Relaxed structures: Ir8Cu

Films of Ir8Cu were cut with (100) or (110) faces. Each has the bulk's composition, and bare surfaces. Indices refer to the conventional cell of the ordered crystal (I4/mmm). On the cubic axes of the simpler crystal in which Cu and Ir aren't told apart, (100) is of the type {110} and (110) is of the type {100}. The in-plane lattice was held at the bulk's, and all atoms relaxed.

The (100) surface of Ir8Cu (I4/mmm), 8.1 Å film, relaxed in r2SCAN:
18
Lattice="8.1169 0 0 0 3.831 0 0 0 19.7804" pbc="T T F"
Ir 0 0 6.604
Ir 2.772 0 6.688
Ir 5.345 0 6.688
Ir 1.356 1.916 7.794
Ir 6.761 1.916 7.794
Cu 4.058 1.916 7.911
Ir 0 0 9.181
Ir 2.686 0 9.255
Ir 5.431 0 9.255
Ir 1.372 1.916 10.525
Ir 6.745 1.916 10.525
Ir 4.058 1.916 10.599
Cu 0 0 11.869
Ir 2.702 0 11.987
Ir 5.415 0 11.987
Ir 1.287 1.916 13.092
Ir 6.83 1.916 13.092
Ir 4.058 1.916 13.176

The (100) surface of Ir8Cu (I4/mmm), 8.1 Å film, relaxed in PBEsol:
18
Lattice="8.0857 0 0 0 3.8165 0 0 0 19.7804" pbc="T T F"
Ir 0 0 6.612
Ir 2.761 0 6.697
Ir 5.324 0 6.697
Ir 1.349 1.908 7.8
Ir 6.737 1.908 7.8
Cu 4.043 1.908 7.915
Ir 0 0 9.191
Ir 2.677 0 9.264
Ir 5.408 0 9.264
Ir 1.365 1.908 10.516
Ir 6.72 1.908 10.516
Ir 4.043 1.908 10.59
Cu 0 0 11.866
Ir 2.694 0 11.981
Ir 5.392 0 11.981
Ir 1.282 1.908 13.084
Ir 6.804 1.908 13.084
Ir 4.043 1.908 13.168
